Relaxed structures: K2CuBr3

One point defect at a time was put into K2CuBr3: K vacancy (7-fold site); Br vacancy (site 1 of 3); K interstitial. The perfect cell has 48 atoms. Its lattice was held, and the atoms relaxed.

K2CuBr3 (Pnma), relaxed in r2SCAN:
{"group": "Pnma", "cell": {"a": 12.63, "b": 4.307, "c": 13.218}, "sites": [["Br", "4c", 0.0595, 0.25, 0.362], ["Br", "4c", 0.132, 0.75, 0.947], ["Br", "4c", 0.2245, 0.25, 0.7106], ["Cu", "4c", 0.2444, 0.25, 0.3045], ["K", "4c", 0.0127, 0.75, 0.1776], ["K", "4c", 0.1771, 0.75, 0.5169]]}

K2CuBr3 (Pnma), relaxed in PBEsol:
{"group": "Pnma", "cell": {"a": 12.504, "b": 4.247, "c": 13.101}, "sites": [["Br", "4c", 0.0594, 0.25, 0.3621], ["Br", "4c", 0.1323, 0.75, 0.9472], ["Br", "4c", 0.2254, 0.25, 0.7114], ["Cu", "4c", 0.2441, 0.25, 0.3049], ["K", "4c", 0.0121, 0.75, 0.1782], ["K", "4c", 0.1774, 0.75, 0.5165]]}

A neutral K vacancy (7-fold site) in K2CuBr3 (Pnma), 48-atom cell, spin-polarized, relaxed in r2SCAN:
47
Lattice="0 -8.6142 0 12.63 0 0 0 4.3071 13.2179" pbc="T T T"
K 8.538 -7.537 0.224
K 8.514 -3.23 0.187
Br 1.696 -7.537 0.673
Br 1.698 -3.23 0.683
Br 5.568 -7.537 1.858
Br 5.576 -3.23 1.874
K 12.478 -5.379 2.322
K 12.478 -1.082 2.322
Cu 3.225 -7.537 2.574
Cu 3.229 -3.23 2.582
Br 9.168 -5.375 2.781
Br 9.168 -1.085 2.781
Br 2.829 -5.386 3.793
Br 2.829 -1.075 3.793
Cu 9.54 -3.23 4.013
Cu 9.538 1.077 4.025
K 6.152 -5.398 4.327
K 6.152 -1.063 4.327
Br 11.878 -3.23 4.782
Br 11.897 1.077 4.753
Br 8.009 -3.23 5.904
Br 8.023 1.077 5.879
K 2.235 -3.23 6.391
K 2.261 1.077 6.403
K 10.367 -5.407 6.862
K 10.367 -1.054 6.862
Br 4.601 -5.367 7.281
Br 4.601 -1.094 7.281
Br 0.737 -5.38 8.441
Br 0.737 -1.08 8.441
K 6.458 -3.23 8.951
Cu 3.128 -5.419 9.177
Cu 3.128 -1.041 9.177
Br 9.78 -3.23 9.447
Br 9.782 1.077 9.446
Br 3.44 -3.23 10.392
Br 3.442 1.077 10.4
Cu 9.36 -1.046 10.636
Cu 9.36 3.199 10.636
K 0.153 -3.23 10.872
K 0.153 1.077 10.865
Br 7.077 -1.107 11.446
Br 7.077 3.261 11.446
Br 10.97 -1.078 12.517
Br 10.97 3.232 12.517
K 4.145 -1.065 12.963
K 4.145 3.219 12.963

A neutral K vacancy (7-fold site) in K2CuBr3 (Pnma), 48-atom cell, spin-polarized, relaxed in PBEsol:
47
Lattice="0 -8.4943 0 12.5044 0 0 0 4.2472 13.1005" pbc="T T T"
K 8.453 -7.433 0.218
K 8.432 -3.185 0.18
Br 1.684 -7.433 0.664
Br 1.687 -3.185 0.673
Br 5.516 -7.433 1.843
Br 5.524 -3.185 1.858
K 12.361 -5.305 2.309
K 12.361 -1.066 2.309
Cu 3.196 -7.433 2.544
Cu 3.2 -3.185 2.552
Br 9.087 -5.302 2.768
Br 9.087 -1.069 2.768
Br 2.811 -5.311 3.749
Br 2.811 -1.06 3.749
Cu 9.451 -3.185 3.981
Cu 9.448 1.062 3.994
K 6.096 -5.323 4.284
K 6.096 -1.048 4.284
Br 11.763 -3.185 4.739
Br 11.78 1.062 4.71
Br 7.945 1.062 5.834
Br 7.934 -3.185 5.853
K 2.214 -3.185 6.339
K 2.239 1.062 6.354
K 10.262 -5.332 6.792
K 10.262 -1.039 6.792
Br 4.543 -5.289 7.213
Br 4.543 -1.082 7.213
Br 0.722 -5.303 8.365
Br 0.722 -1.067 8.365
K 6.384 -3.185 8.881
Cu 3.072 -5.337 9.09
Cu 3.072 -1.034 9.09
Br 9.682 -3.185 9.362
Br 9.684 1.062 9.364
Br 3.394 -3.185 10.298
Br 3.403 1.062 10.298
Cu 9.276 -1.037 10.551
Cu 9.276 3.16 10.551
K 0.142 -3.185 10.771
K 0.146 1.062 10.761
Br 7.01 -1.092 11.343
Br 7.01 3.215 11.343
Br 10.856 -1.063 12.415
Br 10.856 3.187 12.415
K 4.105 -1.05 12.851
K 4.105 3.173 12.851

A neutral Br vacancy (site 1 of 3) in K2CuBr3 (Pnma), 48-atom cell, spin-polarized, relaxed in r2SCAN:
47
Lattice="0 -8.6142 0 12.63 0 0 0 4.3071 13.2179" pbc="T T T"
K 8.575 -7.537 0.267
K 8.554 -3.23 0.265
Br 1.661 -7.537 0.695
Br 1.652 -3.23 0.704
Br 5.557 -7.537 1.801
Br 5.562 -3.23 1.833
K 12.459 -5.394 2.366
K 12.459 -1.067 2.366
Cu 3.225 -7.537 2.579
Cu 3.224 -3.23 2.575
Br 9.162 -5.376 2.805
Br 9.162 -1.085 2.805
Br 2.858 -5.387 3.824
Br 2.858 -1.074 3.824
Cu 9.553 -3.23 3.979
K 6.22 -5.416 4.243
K 6.22 -1.044 4.243
Cu 9.287 1.077 4.315
Br 11.901 -3.23 4.786
Br 11.817 1.077 4.799
Br 7.996 -3.23 5.911
K 2.201 1.077 6.346
K 2.275 -3.23 6.368
K 10.425 -5.366 6.792
K 10.425 -1.095 6.792
Br 4.702 -5.422 7.299
Br 4.702 -1.039 7.299
Br 0.778 -5.377 8.416
Br 0.778 -1.084 8.416
K 6.495 -3.23 8.959
K 6.423 1.077 9.071
Cu 3.113 -5.39 9.168
Cu 3.113 -1.07 9.168
Br 9.715 1.077 9.298
Br 9.802 -3.23 9.375
Br 3.498 -3.23 10.406
Br 3.455 1.077 10.441
Cu 9.391 -1.073 10.61
Cu 9.391 3.227 10.61
K 0.133 1.077 10.833
K 0.166 -3.23 10.863
Br 7.071 -1.09 11.416
Br 7.071 3.243 11.416
Br 10.957 -1.062 12.483
Br 10.957 3.215 12.483
K 4.068 -1.075 13.002
K 4.068 3.228 13.002

A neutral Br vacancy (site 1 of 3) in K2CuBr3 (Pnma), 48-atom cell, spin-polarized, relaxed in PBEsol:
47
Lattice="0 -8.4943 0 12.5044 0 0 0 4.2472 13.1005" pbc="T T T"
K 8.488 -7.433 0.252
K 8.47 -3.185 0.251
Br 1.647 -7.433 0.69
Br 1.642 -3.185 0.697
Br 5.503 -7.433 1.791
Br 5.511 -3.185 1.819
K 12.345 -5.314 2.353
K 12.345 -1.057 2.353
Cu 3.195 -7.433 2.556
Cu 3.197 -3.185 2.551
Br 9.073 -5.302 2.792
Br 9.073 -1.069 2.792
Br 2.838 -5.31 3.783
Br 2.838 -1.061 3.783
Cu 9.461 -3.185 3.967
K 6.158 -5.342 4.204
K 6.158 -1.029 4.204
Cu 9.292 1.062 4.16
Br 11.778 -3.185 4.751
Br 11.725 1.062 4.761
Br 7.913 -3.185 5.863
K 2.254 -3.185 6.32
K 2.195 1.062 6.303
K 10.306 -5.301 6.728
K 10.306 -1.07 6.728
Br 4.648 -5.344 7.236
Br 4.648 -1.027 7.236
Br 0.766 -5.302 8.34
Br 0.766 -1.069 8.34
K 6.419 -3.185 8.891
K 6.348 1.062 8.996
Cu 3.075 -5.315 9.086
Cu 3.075 -1.056 9.086
Br 9.607 1.062 9.236
Br 9.692 -3.185 9.3
Br 3.45 -3.185 10.308
Br 3.407 1.062 10.341
Cu 9.292 -1.059 10.519
Cu 9.292 3.183 10.519
K 0.122 1.062 10.729
K 0.156 -3.185 10.759
Br 6.997 -1.076 11.317
Br 6.997 3.2 11.317
Br 10.841 -1.048 12.377
Br 10.841 3.172 12.377
K 4.024 -1.06 12.895
K 4.024 3.184 12.895

A neutral K interstitial in K2CuBr3 (Pnma), 48-atom cell, relaxed in r2SCAN:
49
Lattice="0 -8.6142 0 12.63 0 0 0 4.3071 13.2179" pbc="T T T"
K 8.628 -3.23 0.143
K 8.595 -7.537 0.207
Br 1.628 -7.537 0.663
Br 1.709 -3.23 0.745
Br 5.572 -3.23 1.583
Br 5.547 -7.537 1.95
K 12.522 -5.369 2.372
K 12.522 -1.091 2.372
Cu 3.077 -7.537 2.576
Cu 3.298 -3.23 2.646
Br 9.263 -5.353 2.712
Br 9.263 -1.107 2.712
Br 2.902 -5.385 3.884
Br 2.902 -1.075 3.884
Cu 9.502 1.077 3.886
K 6.411 -5.098 3.969
Cu 9.63 -3.23 3.99
K 6.411 -1.363 3.969
Br 11.809 1.077 4.801
Br 11.934 -3.23 4.852
K 4.828 1.077 5.274
Br 7.91 1.077 5.805
Br 8.051 -3.23 5.924
K 2.228 -3.23 6.437
K 1.8 1.077 6.575
K 10.367 -5.382 6.849
K 10.367 -1.079 6.849
Br 4.62 -5.341 7.411
Br 4.62 -1.12 7.411
Br 0.679 -5.329 8.504
Br 0.679 -1.131 8.504
K 6.513 -3.23 9.024
K 6.473 1.077 9.096
Cu 3.008 -5.384 9.304
Cu 3.008 -1.076 9.304
Br 9.795 -3.23 9.384
Br 9.767 1.077 9.37
Br 3.472 -3.23 10.47
Br 3.443 1.077 10.469
Cu 9.408 -1.085 10.607
Cu 9.408 3.238 10.607
K 0.133 -3.23 10.918
K 0.145 1.077 10.921
Br 7.072 -1.098 11.435
Br 7.072 3.251 11.435
Br 10.972 -1.076 12.507
Br 10.972 3.23 12.507
K 4.043 -1.111 12.972
K 4.043 3.265 12.972

A neutral K interstitial in K2CuBr3 (Pnma), 48-atom cell, relaxed in PBEsol:
49
Lattice="0 -8.4943 0 12.5044 0 0 0 4.2472 13.1005" pbc="T T T"
K 8.546 -3.185 0.137
K 8.516 -7.433 0.201
Br 1.617 -7.433 0.665
Br 1.693 -3.185 0.728
Br 5.512 -3.185 1.553
Br 5.493 -7.433 1.927
K 12.418 -5.292 2.364
K 12.418 -1.078 2.364
Cu 3.071 -7.433 2.549
Cu 3.271 -3.185 2.593
Br 9.201 -5.279 2.691
Br 9.201 -1.091 2.691
Br 2.896 -5.3 3.833
Br 2.896 -1.07 3.833
K 6.374 -5.027 3.903
K 6.374 -1.343 3.903
Cu 9.413 1.062 3.868
Cu 9.534 -3.185 3.969
Br 11.815 -3.185 4.812
Br 11.694 1.062 4.761
K 4.779 1.062 5.241
Br 7.834 1.062 5.745
Br 7.972 -3.185 5.867
K 2.203 -3.185 6.38
K 1.768 1.062 6.543
K 10.258 -5.308 6.785
K 10.258 -1.063 6.785
Br 4.56 -5.257 7.352
Br 4.56 -1.114 7.352
Br 0.66 -5.243 8.436
Br 0.66 -1.128 8.436
K 6.442 -3.185 8.959
K 6.392 1.062 9.029
Cu 2.964 -5.308 9.211
Cu 2.964 -1.063 9.211
Br 9.688 -3.185 9.308
Br 9.654 1.062 9.297
Br 3.422 -3.185 10.376
Br 3.388 1.062 10.369
Cu 9.31 -1.07 10.521
Cu 9.31 3.194 10.521
K 0.124 -3.185 10.829
K 0.128 1.062 10.811
Br 7.002 -1.083 11.339
Br 7.002 3.206 11.339
Br 10.857 -1.06 12.4
Br 10.857 3.184 12.4
K 3.994 -1.099 12.854
K 3.994 3.222 12.854
